Relaxed structures: Sc4ZrCu

In Sc4ZrCu, every Sc atom was replaced by Ti, Y or Hf. Each began in the structure of Sc4ZrCu, and the atoms and the lattice relaxed within its symmetry.

Sc4ZrCu (P4/mmm), relaxed in vdW-DF2 (VASP):
{"group": "P4/mmm", "cell": {"a": 3.251, "c": 12.885}, "sites": [["Cu", "1d", 0.5, 0.5, 0.5], ["Sc", "2g", 0, 0, 0.3685], ["Sc", "2h", 0.5, 0.5, 0.1757], ["Zr", "1a", 0, 0, 0]]}

Sc4ZrCu (P4/mmm), relaxed in LDA (GPAW):
{"group": "P4/mmm", "cell": {"a": 3.123, "c": 12.435}, "sites": [["Cu", "1d", 0.5, 0.5, 0.5], ["Sc", "2g", 0, 0, 0.3712], ["Sc", "2h", 0.5, 0.5, 0.1749], ["Zr", "1a", 0, 0, 0]]}

Sc4ZrCu (P4/mmm), relaxed in r2SCAN+SOC (our DFT code):
{"group": "P4/mmm", "cell": {"a": 3.205, "c": 12.924}, "sites": [["Cu", "1d", 0.5, 0.5, 0.5], ["Sc", "2g", 0, 0, 0.3748], ["Sc", "2h", 0.5, 0.5, 0.1749], ["Zr", "1a", 0, 0, 0]]}

Ti4ZrCu (P4/mmm), relaxed in PBEsol (our DFT code):
{"group": "P4/mmm", "cell": {"a": 2.911, "c": 11.805}, "sites": [["Cu", "1d", 0.5, 0.5, 0.5], ["Ti", "2g", 0, 0, 0.3555], ["Ti", "2h", 0.5, 0.5, 0.1952], ["Zr", "1a", 0, 0, 0]]}

Ti4ZrCu (P4/mmm), relaxed in vdW-DF2 (VASP):
{"group": "P4/mmm", "cell": {"a": 2.999, "c": 12.14}, "sites": [["Cu", "1d", 0.5, 0.5, 0.5], ["Ti", "2g", 0, 0, 0.3527], ["Ti", "2h", 0.5, 0.5, 0.195], ["Zr", "1a", 0, 0, 0]]}

Ti4ZrCu (P4/mmm), relaxed in LDA (GPAW):
{"group": "P4/mmm", "cell": {"a": 2.883, "c": 11.596}, "sites": [["Cu", "1d", 0.5, 0.5, 0.5], ["Ti", "2g", 0, 0, 0.3556], ["Ti", "2h", 0.5, 0.5, 0.1943], ["Zr", "1a", 0, 0, 0]]}

Ti4ZrCu (P4/mmm), relaxed in r2SCAN+SOC (our DFT code):
{"group": "P4/mmm", "cell": {"a": 2.934, "c": 12.014}, "sites": [["Cu", "1d", 0.5, 0.5, 0.5], ["Ti", "2g", 0, 0, 0.3569], ["Ti", "2h", 0.5, 0.5, 0.1976], ["Zr", "1a", 0, 0, 0]]}

Y4ZrCu (P4/mmm), relaxed in PBEsol (our DFT code):
{"group": "P4/mmm", "cell": {"a": 3.397, "c": 13.456}, "sites": [["Cu", "1d", 0.5, 0.5, 0.5], ["Y", "2g", 0, 0, 0.374], ["Y", "2h", 0.5, 0.5, 0.1668], ["Zr", "1a", 0, 0, 0]]}

Y4ZrCu (P4/mmm), relaxed in vdW-DF2 (VASP):
{"group": "P4/mmm", "cell": {"a": 3.509, "c": 13.787}, "sites": [["Cu", "1d", 0.5, 0.5, 0.5], ["Y", "2g", 0, 0, 0.3712], ["Y", "2h", 0.5, 0.5, 0.1673], ["Zr", "1a", 0, 0, 0]]}

Y4ZrCu (P4/mmm), relaxed in LDA (GPAW):
{"group": "P4/mmm", "cell": {"a": 3.349, "c": 13.243}, "sites": [["Cu", "1d", 0.5, 0.5, 0.5], ["Y", "2g", 0, 0, 0.3731], ["Y", "2h", 0.5, 0.5, 0.1673], ["Zr", "1a", 0, 0, 0]]}

Y4ZrCu (P4/mmm), relaxed in r2SCAN+SOC (our DFT code):
{"group": "P4/mmm", "cell": {"a": 3.451, "c": 13.826}, "sites": [["Cu", "1d", 0.5, 0.5, 0.5], ["Y", "2g", 0, 0, 0.3777], ["Y", "2h", 0.5, 0.5, 0.1659], ["Zr", "1a", 0, 0, 0]]}

Hf4ZrCu (P4/mmm), relaxed in r2SCAN (our DFT code):
{"group": "P4/mmm", "cell": {"a": 3.156, "c": 12.435}, "sites": [["Cu", "1d", 0.5, 0.5, 0.5], ["Hf", "2g", 0, 0, 0.3606], ["Hf", "2h", 0.5, 0.5, 0.1885], ["Zr", "1a", 0, 0, 0]]}

Hf4ZrCu (P4/mmm), relaxed in vdW-DF2 (VASP):
{"group": "P4/mmm", "cell": {"a": 3.222, "c": 12.644}, "sites": [["Cu", "1d", 0.5, 0.5, 0.5], ["Hf", "2g", 0, 0, 0.3574], ["Hf", "2h", 0.5, 0.5, 0.1867], ["Zr", "1a", 0, 0, 0]]}

Hf4ZrCu (P4/mmm), relaxed in LDA (GPAW):
{"group": "P4/mmm", "cell": {"a": 3.096, "c": 12.062}, "sites": [["Cu", "1d", 0.5, 0.5, 0.5], ["Hf", "2g", 0, 0, 0.3595], ["Hf", "2h", 0.5, 0.5, 0.1858], ["Zr", "1a", 0, 0, 0]]}

Hf4ZrCu (P4/mmm), relaxed in r2SCAN+SOC (our DFT code):
{"group": "P4/mmm", "cell": {"a": 3.154, "c": 12.42}, "sites": [["Cu", "1d", 0.5, 0.5, 0.5], ["Hf", "2g", 0, 0, 0.3607], ["Hf", "2h", 0.5, 0.5, 0.1886], ["Zr", "1a", 0, 0, 0]]}

Y4ZrCu (P4/mmm), held on the lattice of Sc4ZrCu, relaxed in r2SCAN (our DFT code):
{"group": "P4/mmm", "cell": {"a": 3.205, "c": 12.926}, "sites": [["Cu", "1d", 0.5, 0.5, 0.5], ["Y", "2g", 0, 0, 0.3697], ["Y", "2h", 0.5, 0.5, 0.1698], ["Zr", "1a", 0, 0, 0]]}

Y4ZrCu (P4/mmm), held on the lattice of Sc4ZrCu, relaxed in PBEsol (our DFT code):
{"group": "P4/mmm", "cell": {"a": 3.167, "c": 12.634}, "sites": [["Cu", "1d", 0.5, 0.5, 0.5], ["Y", "2g", 0, 0, 0.3667], ["Y", "2h", 0.5, 0.5, 0.1706], ["Zr", "1a", 0, 0, 0]]}

Y4ZrCu (P4/mmm), held on the lattice of Sc4ZrCu, relaxed in vdW-DF2 (VASP):
{"group": "P4/mmm", "cell": {"a": 3.251, "c": 12.887}, "sites": [["Cu", "1d", 0.5, 0.5, 0.5], ["Y", "2g", 0, 0, 0.3657], ["Y", "2h", 0.5, 0.5, 0.171], ["Zr", "1a", 0, 0, 0]]}

Y4ZrCu (P4/mmm), held on the lattice of Sc4ZrCu, relaxed in LDA (GPAW):
{"group": "P4/mmm", "cell": {"a": 3.122, "c": 12.436}, "sites": [["Cu", "1d", 0.5, 0.5, 0.5], ["Y", "2g", 0, 0, 0.3657], ["Y", "2h", 0.5, 0.5, 0.1713], ["Zr", "1a", 0, 0, 0]]}

Y4ZrCu (P4/mmm), held on the lattice of Sc4ZrCu, relaxed in r2SCAN+SOC (our DFT code):
{"group": "P4/mmm", "cell": {"a": 3.206, "c": 12.923}, "sites": [["Cu", "1d", 0.5, 0.5, 0.5], ["Y", "2g", 0, 0, 0.3697], ["Y", "2h", 0.5, 0.5, 0.1698], ["Zr", "1a", 0, 0, 0]]}
